Relaxed structures: ZrNi4Ga

In ZrNi4Ga, one Ga atom in 4 was replaced by Cd or Pb. All runs used one cell of 24 atoms, in which the atoms and the lattice relaxed.

ZrNi4Ga (F-43m), relaxed in PBEsol (our DFT code):
{"group": "F-43m", "cell": {"a": 6.705}, "sites": [["Ga", "4d", 0.25, 0.25, 0.75], ["Ni", "16e", 0.1245, 0.1245, 0.3755], ["Zr", "4a", 0, 0, 0]]}

ZrNi4Ga (F-43m), relaxed in MS0 (VASP):
{"group": "F-43m", "cell": {"a": 6.687}, "sites": [["Ga", "4d", 0.25, 0.25, 0.75], ["Ni", "16e", 0.1244, 0.1244, 0.3756], ["Zr", "4a", 0, 0, 0]]}

ZrNi4Ga (F-43m), relaxed in r2SCAN+SOC (our DFT code):
{"group": "F-43m", "cell": {"a": 6.731}, "sites": [["Ga", "4d", 0.25, 0.25, 0.75], ["Ni", "16e", 0.1244, 0.1244, 0.3756], ["Zr", "4a", 0, 0, 0]]}

ZrNi4Ga (F-43m), relaxed in HSE06 (our DFT code):
{"group": "F-43m", "cell": {"a": 6.73}, "sites": [["Ga", "4d", 0.25, 0.25, 0.75], ["Ni", "16e", 0.1246, 0.1246, 0.3754], ["Zr", "4a", 0, 0, 0]]}

Cd substituting for Ga in ZrNi4Ga (F-43m), 1 in 4, relaxed in r2SCAN (our DFT code):
{"group": "P-43m", "cell": {"a": 6.757}, "sites": [["Cd", "1b", 0.5, 0.5, 0.5], ["Ga", "3d", 0, 0, 0.5], ["Ni", "4e", 0.1254, 0.1254, 0.1254], ["Ni", "12i", 0.1231, 0.3731, 0.3731], ["Zr", "4e", 0.2476, 0.2476, 0.7524]]}

Cd substituting for Ga in ZrNi4Ga (F-43m), 1 in 4, relaxed in PBEsol (our DFT code):
{"group": "P-43m", "cell": {"a": 6.73}, "sites": [["Cd", "1b", 0.5, 0.5, 0.5], ["Ga", "3d", 0, 0, 0.5], ["Ni", "4e", 0.1253, 0.1253, 0.1253], ["Ni", "12i", 0.1231, 0.3732, 0.3732], ["Zr", "4e", 0.2478, 0.2478, 0.7522]]}

Cd substituting for Ga in ZrNi4Ga (F-43m), 1 in 4, relaxed in MS0 (VASP):
{"group": "P-43m", "cell": {"a": 6.719}, "sites": [["Cd", "1b", 0.5, 0.5, 0.5], ["Ga", "3d", 0, 0, 0.5], ["Ni", "4e", 0.1249, 0.1249, 0.1249], ["Ni", "12i", 0.1222, 0.3724, 0.3724], ["Zr", "4e", 0.248, 0.248, 0.752]]}

Cd substituting for Ga in ZrNi4Ga (F-43m), 1 in 4, relaxed in r2SCAN+SOC (our DFT code):
{"group": "P-43m", "cell": {"a": 6.757}, "sites": [["Cd", "1b", 0.5, 0.5, 0.5], ["Ga", "3d", 0, 0, 0.5], ["Ni", "4e", 0.1254, 0.1254, 0.1254], ["Ni", "12i", 0.1231, 0.3731, 0.3731], ["Zr", "4e", 0.2476, 0.2476, 0.7524]]}

Cd substituting for Ga in ZrNi4Ga (F-43m), 1 in 4, relaxed in HSE06 (our DFT code):
{"group": "P-43m", "cell": {"a": 6.756}, "sites": [["Cd", "1b", 0.5, 0.5, 0.5], ["Ga", "3d", 0, 0, 0.5], ["Ni", "4e", 0.1252, 0.1252, 0.1252], ["Ni", "12i", 0.1229, 0.3733, 0.3733], ["Zr", "4e", 0.2472, 0.2472, 0.7528]]}

Pb substituting for Ga in ZrNi4Ga (F-43m), 1 in 4, relaxed in r2SCAN (our DFT code):
{"group": "P-43m", "cell": {"a": 6.784}, "sites": [["Ga", "3d", 0, 0, 0.5], ["Ni", "4e", 0.1249, 0.1249, 0.1249], ["Ni", "12i", 0.1209, 0.3722, 0.3722], ["Pb", "1b", 0.5, 0.5, 0.5], ["Zr", "4e", 0.2434, 0.2434, 0.7566]]}

Pb substituting for Ga in ZrNi4Ga (F-43m), 1 in 4, relaxed in PBEsol (our DFT code):
{"group": "P-43m", "cell": {"a": 6.757}, "sites": [["Ga", "3d", 0, 0, 0.5], ["Ni", "4e", 0.1248, 0.1248, 0.1248], ["Ni", "12i", 0.1209, 0.3723, 0.3723], ["Pb", "1b", 0.5, 0.5, 0.5], ["Zr", "4e", 0.2436, 0.2436, 0.7564]]}

Pb substituting for Ga in ZrNi4Ga (F-43m), 1 in 4, relaxed in MS0 (VASP):
{"group": "P-43m", "cell": {"a": 6.744}, "sites": [["Ga", "3d", 0, 0, 0.5], ["Ni", "4e", 0.1246, 0.1246, 0.1246], ["Ni", "12i", 0.1207, 0.3719, 0.3719], ["Pb", "1b", 0.5, 0.5, 0.5], ["Zr", "4e", 0.2434, 0.2434, 0.7566]]}

Pb substituting for Ga in ZrNi4Ga (F-43m), 1 in 4, relaxed in r2SCAN+SOC (our DFT code):
{"group": "P-43m", "cell": {"a": 6.783}, "sites": [["Ga", "3d", 0, 0, 0.5], ["Ni", "4e", 0.1249, 0.1249, 0.1249], ["Ni", "12i", 0.1207, 0.3721, 0.3721], ["Pb", "1b", 0.5, 0.5, 0.5], ["Zr", "4e", 0.2435, 0.2435, 0.7565]]}

Pb substituting for Ga in ZrNi4Ga (F-43m), 1 in 4, relaxed in HSE06 (our DFT code):
{"group": "P-43m", "cell": {"a": 6.781}, "sites": [["Ga", "3d", 0, 0, 0.5], ["Ni", "4e", 0.1247, 0.1247, 0.1247], ["Ni", "12i", 0.121, 0.3725, 0.3725], ["Pb", "1b", 0.5, 0.5, 0.5], ["Zr", "4e", 0.2429, 0.2429, 0.7571]]}
